Mg2ZnCdCl8 (P-1)

Mg2ZnCdCl8 was derived from MgCdCl4 (C2/m; itself made from CdCl2 by substitution) by replacing 50% of the Cd by Zn in an ordered pattern.

Structure relaxed by PBE+D3(BJ) in our DFT code. Also run on that structure: the hybrid PBE0 (VASP). Relaxed separately: the machine-learned potential MACE-MPA-0+D3(BJ).

Property | PBE+D3(BJ) | PBE0 | MACE-MPA-0+D3(BJ)
Band gap (eV) | 4.14 | 6.33 | n/a
Formation energy (eV/atom) | −1.598 | n/a | −1.684
Volume per atom (Å³) | 22.80 | n/a | 22.36
Mean static permittivity | 6.9 | n/a | n/a
Bulk modulus (GPa) | 22 | n/a | 28

In PBE+D3(BJ) the gap is indirect; the valence edge is mainly Cl p.

At 0 K, PBE+D3(BJ) finds no imaginary vibration at the zone centre. Its PBE+D3(BJ) energy of mixing from MgCdCl4 and MgZnCl4 in the C2/m structure is +4 meV/atom.

{"space_group": "P-1 (No. 2)", "abc_angstrom": [6.233, 7.333, 7.336], "angles": [119.93, 90.18, 106.91], "sites": [["Mg", "1a", 0, 0, 0], ["Mg", "1g", 0, 0.5, 0.5], ["Cl", "2i", 0.2375, 0.2567, 0.8885], ["Cl", "2i", 0.2391, 0.7307, 0.3624], ["Cl", "2i", 0.7668, 0.2569, 0.127], ["Cl", "2i", 0.2396, 0.253, 0.3663], ["Zn", "1c", 0, 0.5, 0], ["Cd", "1b", 0, 0, 0.5]]}

Computing times, on virtual CPUs of a shared Intel Xeon (Granite Rapids) server
Method | k-points | One run
PBE+D3(BJ) (our DFT code) | 5×5×4 | 2.9 min on 1 CPU
r2SCAN+D3(BJ) (VASP) | 5×5×4 | not given
PBE0 (VASP) | 3×3×2 | not given
MACE-MPA-0+D3(BJ) | n/a | under 1 s on 1 CPU
One run is the wall time to compute the 12-atom cell from scratch, at fixed geometry with those k-points, plus any analysis of its bands, orbitals and charges, which differs between methods.